Crystal record: Ag2GaVTe4 (I-4)

This crystal was built from Ag2GaAlTe4 (I-4; itself made from AgAlTe2 by substitution) by replacing Al by V.

LDA: plane-wave DFT (GPAW), gave the structure
PET-OMat-S: machine-learned potential, relaxed for itself

Computing times, on virtual CPUs of a shared server
Method | k-points | One run
LDA (GPAW) | 8×8×8 | 3.5 min on 8 CPUs
PET-OMat-S | n/a | under 1 s on 1 CPU
One run is the wall time to compute the 8-atom cell from scratch, at fixed geometry with those k-points, plus any analysis of its bands, orbitals and charges, which differs between methods.

The spins were started parallel, and another order may lie lower.

The crystal is tetragonal (I-4). Its primitive cell in fractional coordinates:
a, b, c = 7.436, 7.436, 7.436 Å; α, β, γ = 131.33°, 131.33°, 71.3°
V 0.25 0.75 0.5
Ga 0.5 0.5 0
Ag 0 0 0
Ag 0.75 0.25 0.5
Te 0.138 0.1196 0.5115
Te 0.8804 0.3919 0.0185
Te 0.3735 0.862 0.9815
Te 0.6081 0.6265 0.4885

V has 4 Te at 2.56 Å; Ga has 4 Te at 2.62 Å; Ag has 4 Te at 2.70 Å.

Method | Formation energy (eV/atom) | Spin moment per atom (μB) | Volume per atom (Å³) | Bulk modulus (GPa)
LDA | −0.065 | 0.25 | 28.37 | n/a
PET-OMat-S | −0.175 | n/a | 31.39 | 41

It has no band gap in LDA. Local-orbital BLYP in the program SIESTA disagrees on the band gap, giving 0.32 eV.

At 0 K, PET-OMat-S finds no imaginary vibration in a supercell of 64 atoms.